Relaxed structures: In4GaP4As

Films of In4GaP4As with (100) faces were cut to different thicknesses. Each has the bulk's composition, and bare surfaces. Indices refer to the conventional cell of the ordered crystal (Imm2). On the tetragonal axes of the simpler crystal in which P and As aren't told apart, (100) is of the type {100}. The in-plane lattice was held at the bulk's, and all atoms relaxed.

In4GaP4As (Imm2), relaxed in HSE06:
{"group": "Imm2", "cell": {"a": 4.135, "b": 4.135, "c": 29.357}, "sites": [["As", "2a", 0, 0, 0.7471], ["Ga", "2b", 0, 0.5, 0.5986], ["In", "2b", 0, 0.5, 0.0043], ["In", "2b", 0, 0.5, 0.193], ["In", "2b", 0, 0.5, 0.4028], ["In", "2b", 0, 0.5, 0.8013], ["P", "2a", 0, 0, 0.142], ["P", "2a", 0, 0, 0.3521], ["P", "2a", 0, 0, 0.5553], ["P", "2a", 0, 0, 0.9536]]}

In4GaP4As (Imm2), relaxed in r2SCAN+D3(BJ):
{"group": "Imm2", "cell": {"a": 4.115, "b": 4.116, "c": 29.244}, "sites": [["As", "2b", 0, 0.5, 0.747], ["Ga", "2a", 0, 0, 0.5986], ["In", "2a", 0, 0, 0.0045], ["In", "2a", 0, 0, 0.1928], ["In", "2a", 0, 0, 0.4029], ["In", "2a", 0, 0, 0.8012], ["P", "2b", 0, 0.5, 0.1417], ["P", "2b", 0, 0.5, 0.352], ["P", "2b", 0, 0.5, 0.5556], ["P", "2b", 0, 0.5, 0.9537]]}

The (100) surface of In4GaP4As (Imm2), 4.1 Å film, relaxed in HSE06:
20
Lattice="4.1349 0 0 0 29.3572 0 0 0 15.0597" pbc="T T F"
As 0 22.009 5.444
P 0 15.908 5.654
P 0 9.852 6.507
In 2.067 20.829 6.469
In 2.067 14.853 6.596
P 0 27.611 6.91
P 0 4.274 6.966
In 0 17.863 7.181
In 0 23.69 7.408
Ga 0 11.914 7.5
Ga 2.067 26.592 7.56
In 2.067 9.012 7.652
In 2.067 3.185 7.878
P 2.067 12.933 8.15
P 2.067 18.953 8.093
In 0 0.174 8.463
In 0 6.15 8.591
P 2.067 24.53 8.552
P 2.067 1.229 9.406
As 2.067 7.331 9.616

The (100) surface of In4GaP4As (Imm2), 4.1 Å film, relaxed in PBEsol:
20
Lattice="4.1199 0 0 0 29.216 0 0 0 15.0597" pbc="T T F"
As 0 21.856 5.551
P 0 15.877 5.901
P 0 9.814 6.422
In 2.06 20.724 6.644
P 0 4.316 6.706
In 2.06 14.8 6.827
P 0 27.395 6.803
In 0 17.824 7.435
Ga 0 11.819 7.524
In 0 23.567 7.488
Ga 2.06 26.427 7.536
In 2.06 3.216 7.625
In 2.06 8.959 7.572
In 0 0.192 8.233
P 2.06 12.787 8.256
In 0 6.116 8.416
P 2.06 18.924 8.354
P 2.06 24.422 8.638
P 2.06 1.269 9.159
As 2.06 7.248 9.509

The (100) surface of In4GaP4As (Imm2), 4.1 Å film, relaxed in r2SCAN:
20
Lattice="4.1349 0 0 0 29.3743 0 0 0 15.0597" pbc="T T F"
As 0 21.975 5.538
P 0 15.968 5.876
P 0 9.864 6.452
In 2.067 20.83 6.606
P 0 4.337 6.746
In 2.067 14.884 6.784
P 0 27.552 6.85
In 0 17.917 7.414
Ga 0 11.886 7.512
In 0 23.689 7.473
Ga 2.067 26.573 7.547
In 2.067 3.23 7.646
In 2.067 9.002 7.587
P 2.067 12.865 8.21
In 0 0.197 8.276
P 2.067 19.024 8.314
In 0 6.143 8.454
P 2.067 24.551 8.608
P 2.067 1.281 9.183
As 2.067 7.287 9.522

The (100) surface of In4GaP4As (Imm2), 4.1 Å film, relaxed in r2SCAN+D3(BJ):
20
Lattice="4.1156 0 0 0 29.2447 0 0 0 15.0597" pbc="T T F"
As 0 21.997 5.262
P 0 15.87 5.563
In 2.058 20.795 6.277
P 0 9.69 6.516
In 2.058 14.803 6.502
P 0 4.342 7.105
In 0 17.847 7.061
P 0 27.457 7.069
In 0 23.553 7.329
Ga 0 11.803 7.377
In 2.058 8.931 7.73
Ga 2.058 26.426 7.683
In 2.058 3.224 7.998
P 2.058 12.835 7.991
P 2.058 18.964 7.955
P 2.058 24.313 8.544
In 0 0.18 8.558
In 0 6.173 8.783
P 2.058 1.248 9.497
As 2.058 7.375 9.798

The (100) surface of In4GaP4As (Imm2), 6.2 Å film, relaxed in HSE06:
30
Lattice="4.1349 0 0 0 29.3572 0 0 0 17.1195" pbc="T T F"
As 0 22.131 6.152
P 0 4.338 6.263
P 0 16.112 6.263
P 0 27.67 6.323
P 0 10.555 6.389
In 2.067 3.036 6.821
In 2.067 9.215 6.835
In 2.067 14.812 6.822
In 2.067 20.736 6.814
Ga 2.067 26.604 6.917
P 2.067 1.164 8.56
In 0 5.568 8.56
As 2.067 7.212 8.56
Ga 0 11.61 8.56
P 2.067 12.934 8.56
In 0 17.345 8.56
P 2.067 18.878 8.56
In 0 23.353 8.56
P 2.067 24.898 8.56
In 0 28.995 8.56
Ga 2.067 26.604 10.202
In 2.067 3.036 10.299
In 2.067 9.215 10.284
In 2.067 14.812 10.298
In 2.067 20.736 10.305
P 0 10.555 10.73
P 0 27.67 10.797
P 0 4.338 10.857
P 0 16.112 10.856
As 0 22.131 10.967

The (100) surface of In4GaP4As (Imm2), 6.2 Å film, relaxed in PBEsol:
30
Lattice="4.1199 0 0 0 29.216 0 0 0 17.1195" pbc="T T F"
As 0 22.039 6.147
P 0 4.323 6.253
P 0 16.05 6.253
P 0 27.538 6.313
P 0 10.525 6.385
In 2.06 3.02 6.839
In 2.06 14.749 6.84
In 2.06 20.646 6.834
In 2.06 9.18 6.855
Ga 2.06 26.478 6.932
P 2.06 1.137 8.56
In 0 5.514 8.56
As 2.06 7.163 8.56
Ga 0 11.54 8.56
P 2.06 12.861 8.56
In 0 17.243 8.56
P 2.06 18.777 8.56
In 0 23.222 8.56
P 2.06 24.768 8.56
In 0 28.825 8.56
Ga 2.06 26.478 10.188
In 2.06 3.02 10.28
In 2.06 9.18 10.264
In 2.06 14.749 10.28
In 2.06 20.646 10.286
P 0 10.525 10.735
P 0 27.538 10.806
P 0 4.323 10.866
P 0 16.05 10.866
As 0 22.039 10.972

The (100) surface of In4GaP4As (Imm2), 6.2 Å film, relaxed in r2SCAN:
30
Lattice="4.1349 0 0 0 29.3743 0 0 0 17.1195" pbc="T T F"
As 0 22.151 6.15
P 0 4.34 6.257
P 0 16.126 6.256
P 0 27.675 6.317
P 0 10.573 6.39
In 2.067 3.034 6.82
In 2.067 9.226 6.836
In 2.067 14.821 6.818
In 2.067 20.754 6.813
Ga 2.067 26.616 6.917
P 2.067 1.154 8.56
In 0 5.567 8.56
As 2.067 7.215 8.56
Ga 0 11.617 8.56
P 2.067 12.939 8.56
In 0 17.352 8.56
P 2.067 18.89 8.56
In 0 23.366 8.56
P 2.067 24.917 8.56
In 0 28.996 8.56
Ga 2.067 26.616 10.203
In 2.067 3.034 10.3
In 2.067 9.226 10.283
In 2.067 14.821 10.301
In 2.067 20.754 10.307
P 0 10.573 10.729
P 0 27.675 10.803
P 0 4.34 10.862
P 0 16.126 10.863
As 0 22.151 10.97

The (100) surface of In4GaP4As (Imm2), 6.2 Å film, relaxed in r2SCAN+D3(BJ):
30
Lattice="4.1156 0 0 0 29.2447 0 0 0 17.1195" pbc="T T F"
As 0 22.061 6.146
P 0 4.326 6.254
P 0 16.064 6.252
P 0 27.554 6.312
P 0 10.535 6.388
In 2.058 3.015 6.818
In 2.058 9.183 6.835
In 2.058 14.754 6.816
In 2.058 20.66 6.811
Ga 2.058 26.494 6.914
P 2.058 1.146 8.56
In 0 5.535 8.56
As 2.058 7.184 8.56
Ga 0 11.565 8.56
P 2.058 12.884 8.56
In 0 17.27 8.56
P 2.058 18.808 8.56
In 0 23.256 8.56
P 2.058 24.807 8.56
In 0 28.859 8.56
Ga 2.058 26.494 10.206
In 2.058 3.015 10.301
In 2.058 9.183 10.284
In 2.058 14.754 10.304
In 2.058 20.66 10.309
P 0 10.535 10.732
P 0 27.554 10.807
P 0 4.326 10.865
P 0 16.064 10.867
As 0 22.061 10.973

The (100) surface of In4GaP4As (Imm2), 8.2 Å film, relaxed in HSE06:
40
Lattice="4.1349 0 0 0 29.3572 0 0 0 19.1792" pbc="T T F"
P 0 4.296 6.101
As 0 22.116 6.218
P 0 10.621 6.339
P 0 16.129 6.293
P 0 27.607 6.335
In 2.067 3.076 6.832
In 2.067 9.318 6.883
In 2.067 14.875 6.966
In 2.067 20.806 7.06
Ga 2.067 26.622 7.065
In 0 5.675 8.251
In 0 29.108 8.407
As 2.067 7.27 8.469
Ga 0 11.689 8.452
In 0 17.437 8.487
In 0 23.48 8.489
P 2.067 1.245 8.552
P 2.067 12.974 8.613
P 2.067 18.929 8.734
P 2.067 24.979 8.735
P 0 4.25 10.445
P 0 10.301 10.445
P 0 15.924 10.627
P 0 27.652 10.567
In 2.067 2.758 10.692
In 2.067 8.801 10.691
As 0 21.948 10.71
Ga 2.067 26.368 10.727
In 2.067 14.43 10.772
In 2.067 20.354 10.928
In 0 6.127 12.119
Ga 0 11.944 12.114
In 0 0.196 12.213
In 0 17.755 12.348
In 0 23.997 12.296
P 2.067 12.928 12.844
P 2.067 25.299 12.84
P 2.067 1.45 12.886
As 2.067 7.438 12.961
P 2.067 18.974 13.078

The (100) surface of In4GaP4As (Imm2), 8.2 Å film, relaxed in PBEsol:
40
Lattice="4.1199 0 0 0 29.216 0 0 0 19.1792" pbc="T T F"
P 0 4.288 6.114
As 0 22.026 6.201
P 0 16.042 6.273
P 0 27.495 6.332
P 0 10.574 6.352
In 2.06 3.074 6.874
In 2.06 9.274 6.928
In 2.06 14.796 6.985
In 2.06 20.722 7.071
Ga 2.06 26.518 7.08
In 0 5.631 8.28
In 0 28.962 8.422
As 2.06 7.224 8.504
Ga 0 11.62 8.465
In 0 17.339 8.467
In 0 23.368 8.475
P 2.06 1.235 8.578
P 2.06 12.892 8.62
P 2.06 18.826 8.716
P 2.06 24.862 8.728
P 0 4.218 10.463
P 0 10.254 10.452
P 0 15.843 10.601
P 0 27.5 10.559
In 2.06 2.731 10.712
In 2.06 8.76 10.705
As 0 21.832 10.675
Ga 2.06 26.228 10.714
In 2.06 14.354 10.757
In 2.06 20.239 10.899
In 0 6.114 12.109
Ga 0 11.91 12.1
In 0 0.188 12.194
In 0 17.682 12.306
In 0 23.882 12.251
P 2.06 12.887 12.847
P 2.06 25.182 12.828
P 2.06 1.434 12.906
As 2.06 7.418 12.978
P 2.06 18.896 13.065

The (100) surface of In4GaP4As (Imm2), 8.2 Å film, relaxed in r2SCAN:
40
Lattice="4.1349 0 0 0 29.3743 0 0 0 19.1792" pbc="T T F"
P 0 4.304 6.102
As 0 22.14 6.212
P 0 10.634 6.346
P 0 16.134 6.279
P 0 27.619 6.334
In 2.067 3.081 6.836
In 2.067 9.326 6.89
In 2.067 14.876 6.959
In 2.067 20.825 7.052
Ga 2.067 26.64 7.065
In 0 5.674 8.261
In 0 29.12 8.41
As 2.067 7.272 8.474
Ga 0 11.694 8.457
In 0 17.44 8.477
In 0 23.497 8.487
P 2.067 1.244 8.555
P 2.067 12.974 8.61
P 2.067 18.937 8.721
P 2.067 25.001 8.731
P 0 10.314 10.448
P 0 4.25 10.458
P 0 15.931 10.624
P 0 27.661 10.569
In 2.067 2.753 10.702
In 2.067 8.81 10.693
As 0 21.959 10.705
Ga 2.067 26.381 10.723
In 2.067 14.433 10.769
In 2.067 20.361 10.919
In 0 6.138 12.128
Ga 0 11.952 12.114
In 0 0.189 12.22
In 0 17.768 12.344
In 0 24.013 12.289
P 2.067 12.931 12.846
P 2.067 25.321 12.833
P 2.067 1.447 12.9
As 2.067 7.453 12.967
P 2.067 18.991 13.077

The (100) surface of In4GaP4As (Imm2), 8.2 Å film, relaxed in r2SCAN+D3(BJ):
40
Lattice="4.1156 0 0 0 29.2447 0 0 0 19.1792" pbc="T T F"
P 0 4.285 6.088
As 0 22.047 6.219
P 0 10.602 6.337
P 0 16.076 6.282
P 0 27.487 6.33
In 2.058 3.061 6.83
In 2.058 9.29 6.885
In 2.058 14.815 6.965
In 2.058 20.731 7.065
Ga 2.058 26.512 7.069
In 0 5.646 8.247
In 0 28.984 8.405
As 2.058 7.242 8.467
Ga 0 11.645 8.453
In 0 17.361 8.487
In 0 23.388 8.496
P 2.058 1.235 8.553
P 2.058 12.92 8.615
P 2.058 18.855 8.739
P 2.058 24.889 8.745
P 0 4.233 10.44
P 0 10.267 10.435
P 0 15.857 10.626
P 0 27.542 10.564
In 2.058 2.739 10.692
In 2.058 8.765 10.683
As 0 21.865 10.712
Ga 2.058 26.267 10.727
In 2.058 14.361 10.774
In 2.058 20.268 10.932
In 0 6.108 12.114
Ga 0 11.889 12.11
In 0 0.193 12.214
In 0 17.683 12.349
In 0 23.912 12.294
P 2.058 12.865 12.849
P 2.058 25.224 12.842
P 2.058 1.454 12.897
As 2.058 7.424 12.96
P 2.058 18.908 13.091
